Relaxed structures: InAlSb2

The amount of Si in InAlSb2 was varied, by putting it in place of one Al atom in cells of 28 and 16 atoms. In each cell the atoms and the lattice relaxed.

Si substituting for Al in InAlSb2 (R3m), 14.3% Si, relaxed in PBE (VASP):
{"group": "R3", "cell": {"a": 12.051, "c": 22.334}, "sites": [["Al", "9b", 0.0498, 0.8118, 0.5949], ["Al", "9b", 0.1411, 0.4285, 0.929], ["In", "3a", 0, 0, 0.4274], ["In", "9b", 0.0469, 0.8109, 0.0946], ["In", "9b", 0.1423, 0.427, 0.4288], ["Sb", "3a", 0, 0, 0.299], ["Sb", "3a", 0, 0, 0.8103], ["Sb", "9b", 0.0458, 0.8086, 0.4744], ["Sb", "9b", 0.0468, 0.812, 0.965], ["Sb", "9b", 0.1424, 0.4284, 0.8086], ["Sb", "9b", 0.1452, 0.4292, 0.2997], ["Si", "3a", 0, 0, 0.9285]]}

Si substituting for Al in InAlSb2 (R3m), 25% Si, relaxed in PBE (VASP):
{"group": "R3m", "cell": {"a": 9.13, "c": 22.19}, "sites": [["Al", "9b", 0.0005, 0.5002, 0.9996], ["In", "3a", 0, 0, 0.4985], ["In", "9b", 0.0004, 0.5002, 0.5002], ["Sb", "3a", 0, 0, 0.3695], ["Sb", "3a", 0, 0, 0.883], ["Sb", "9b", 0.0023, 0.5011, 0.3702], ["Sb", "9b", 0.1672, 0.3344, 0.212], ["Si", "3a", 0, 0, 0.0032]]}
